Magnetic moments of Ni2N2O7 (C2/m)

The starting structure is that of Ni2P2O7 (C2/m), with P replaced by N.

VASP relaxed the atoms and the lattice in PBE+U, with PBE PAW potentials (N, O, Ni_pv), a 520 eV cutoff, Gaussian smearing of 0.05 eV, U = 6.2 eV on Ni d and 5×5×3 k-points along the computed cell's own vectors. r2SCAN was run once at that geometry, with no U, from the same starting spins. The spins are collinear and spin–orbit coupling is left out, so no moment has an orbital part. An atom's moment is the part within a sphere round it, so the atoms' moments needn't add up to the cell's. In a test, such moments on V to Ni lay typically 0.2 to 0.4 μB from measured ordered moments. In a test, a search of spin orders like the one below ended with antiparallel spins for three in four known antiferromagnets, and with parallel ones for seven in eight ferromagnets.

Computing times, on virtual CPUs of a shared Intel Xeon server
Method | k-points | Work | Runs | Total CPU time
PBE+U (VASP) | 5×5×3 | 1 cell of 22 atoms, relaxed | 9 | 3.9 h
r2SCAN (VASP) | 5×5×3 | 1 cell of 22 atoms, fixed geometry | 1 | 37 min
A total includes any relaxation, mostly from another method's geometry, and further runs for band edges, spin states, other properties or references, whose cells and meshes can differ.

A machine-learned potential finds that the relaxed structure, once disturbed, distorts and gains about 219 meV per atom or more. In a metal, r2SCAN tends to overstate moments. The PBE+U formation energy is against the pure elements, each relaxed by the same method but with no U on Ni. It includes the fitted corrections of Wang et al. (2021) that the Materials Project uses: −0.687 eV for each O and −2.541 eV for each Ni. In a test on known compounds, such values lay typically 0.05 eV per atom from measured enthalpies, and over 0.18 in one case of ten. It doesn't show whether the crystal is stable against other compounds.

Net spin moment of the 22-atom cell: PBE+U gives 0.00 μB, r2SCAN gives 0.00 μB
Formation energy: PBE+U gives −0.487 eV/atom
Volume: PBE+U gives 9.48 Å³ per atom

In PBE+U the state given has antiparallel spins that cancel, and no gap or one of under 0.1 eV. Its spins started with sizes of 3 μB on Ni. The cell was doubled to hold this order. The crystal was first relaxed from a start with parallel spins, and two other patterns of signs were then tried at that geometry. The lower lay 8 meV per atom of Ni below the first state, so it was relaxed in its turn and is the one given. The first had parallel spins, with a net moment of 8.00 μB for this cell. So small a difference leaves the true order open. The relaxation kept the symmetry of the atoms and their starting spins. Any distortions of under 0.02 Å were then averaged out.

The crystal is monoclinic (C2/m). Its 22-atom cell in POSCAR format:
Ni2N2O7
1.0
3.3668 -3.8923 -0.0165
3.3668 3.8923 -0.0165
-2.1099 0 7.9698
N O Ni
4 14 4
Direct
0.7609 0.7609 0.0472
0.2391 0.2391 0.4528
0.7609 0.7609 0.5472
0.2391 0.2391 0.9528
0 0 0
0.6262 0.6262 0.3981
0.3738 0.3738 0.1019
0.3843 0.0959 0.3683
0.9041 0.6157 0.1317
0.6157 0.9041 0.1317
0.0959 0.3843 0.3683
0 0 0.5
0.6262 0.6262 0.8981
0.3738 0.3738 0.6019
0.3843 0.0959 0.8683
0.9041 0.6157 0.6317
0.6157 0.9041 0.6317
0.0959 0.3843 0.8683
0.2922 0.7078 0.25
0.7078 0.2922 0.25
0.2922 0.7078 0.75
0.7078 0.2922 0.75

Spin moments in μB, in the same order of atoms:
PBE+U: 0.00 0.00 0.00 0.00 0.00 0.00 0.00 0.00 0.00 0.00 0.00 0.00 0.00 0.00 0.00 0.00 0.00 0.00 1.80 −1.80 −1.80 1.80
r2SCAN: 0.00 0.00 0.00 0.00 0.00 0.00 0.00 0.00 0.00 0.00 0.00 0.00 0.00 0.00 0.00 0.00 0.00 0.00 1.67 −1.67 −1.67 1.67